Relaxed structures: AlN

Films of AlN with (110) faces were cut to different thicknesses. Each has the bulk's composition, and bare surfaces. The in-plane lattice was held at the bulk's, and all atoms relaxed.

The (110) surface of AlN (Fm-3m), 4.3 Å film, relaxed in PBE (GPAW):
6
Lattice="2.8835 0 0 0 4.0779 0 0 0 15.8774" pbc="T T F"
N 1.442 0 6.531
Al 1.442 2.039 6.572
Al 0 0 7.939
N 0 2.039 7.939
N 1.442 0 9.346
Al 1.442 2.039 9.306

The (110) surface of AlN (Fm-3m), 7.2 Å film, relaxed in PBE (GPAW):
10
Lattice="2.8835 0 0 0 4.0779 0 0 0 18.7548" pbc="T T F"
N 1.442 0 6.535
Al 1.442 2.039 6.609
Al 0 0 7.857
N 0 2.039 7.92
N 1.442 0 9.377
Al 1.442 2.039 9.377
N 0 2.039 10.835
Al 0 0 10.897
Al 1.442 2.039 12.146
N 1.442 0 12.219

The (110) surface of AlN (Fm-3m), 10.1 Å film, relaxed in PBE (GPAW):
14
Lattice="2.8835 0 0 0 4.0779 0 0 0 21.6322" pbc="T T F"
N 1.442 0 6.531
Al 1.442 2.039 6.613
Al 0 0 7.837
N 0 2.039 7.913
N 1.442 0 9.382
Al 1.442 2.039 9.401
Al 0 0 10.816
N 0 2.039 10.816
Al 1.442 2.039 12.232
N 1.442 0 12.25
N 0 2.039 13.719
Al 0 0 13.795
Al 1.442 2.039 15.019
N 1.442 0 15.101

The (110) surface of AlN (Fm-3m), 12.9 Å film, relaxed in PBE (GPAW):
18
Lattice="2.8835 0 0 0 4.0779 0 0 0 24.5096" pbc="T T F"
N 1.442 0 6.526
Al 1.442 2.039 6.61
Al 0 0 7.83
N 0 2.039 7.908
N 1.442 0 9.38
Al 1.442 2.039 9.402
Al 0 0 10.798
N 0 2.039 10.809
N 1.442 0 12.255
Al 1.442 2.039 12.255
Al 0 0 13.712
N 0 2.039 13.7
N 1.442 0 15.13
Al 1.442 2.039 15.107
N 0 2.039 16.601
Al 0 0 16.68
Al 1.442 2.039 17.899
N 1.442 0 17.983
